Relaxed structures: ZnScAlO4

In ZnScAlO4, a fraction x of the Sc atoms was replaced by In. Every composition used one cell of 14 atoms with 2 of these sites, and the atoms and the lattice relaxed.

ZnScAlO4 (Imma), relaxed in r2SCAN+rVV10:
{"group": "Imma", "cell": {"a": 5.823, "b": 6.045, "c": 8.397}, "sites": [["Al", "4d", 0.25, 0.25, 0.75], ["O", "8h", 0, 0.0344, 0.7519], ["O", "8i", 0.2391, 0.25, 0.9775], ["Sc", "4a", 0, 0, 0], ["Zn", "4e", 0, 0.25, 0.3757]]}

Zn2ScInAl2O8 (C2/m), relaxed in PBEsol:
{"group": "C2/m", "cell": {"a": 10.384, "b": 5.889, "c": 6.063, "beta": 125.09}, "sites": [["Al", "4f", 0.25, 0.25, 0.5], ["In", "2a", 0, 0, 0], ["O", "4i", 0.2464, 0, 0.7153], ["O", "4i", 0.249, 0.5, 0.7132], ["O", "8j", 0.025, 0.2444, 0.2813], ["Sc", "2c", 0, 0, 0.5], ["Zn", "4i", 0.1231, 0.5, 0.8745]]}

Zn2ScInAl2O8 (C2/m), relaxed in r2SCAN+rVV10:
{"group": "C2/m", "cell": {"a": 10.372, "b": 5.867, "c": 6.058, "beta": 125.12}, "sites": [["Al", "4f", 0.25, 0.25, 0.5], ["In", "2a", 0, 0, 0], ["O", "4i", 0.2467, 0, 0.7151], ["O", "4i", 0.2492, 0.5, 0.7131], ["O", "8j", 0.0254, 0.2445, 0.2809], ["Sc", "2c", 0, 0, 0.5], ["Zn", "4i", 0.1234, 0.5, 0.8743]]}

ZnInAlO4 (Imma), relaxed in r2SCAN+rVV10:
{"group": "Imma", "cell": {"a": 5.885, "b": 6.103, "c": 8.555}, "sites": [["Al", "4d", 0.25, 0.25, 0.75], ["In", "4a", 0, 0, 0], ["O", "8h", 0, 0.0346, 0.7494], ["O", "8i", 0.2477, 0.25, 0.9731], ["Zn", "4e", 0, 0.25, 0.3763]]}
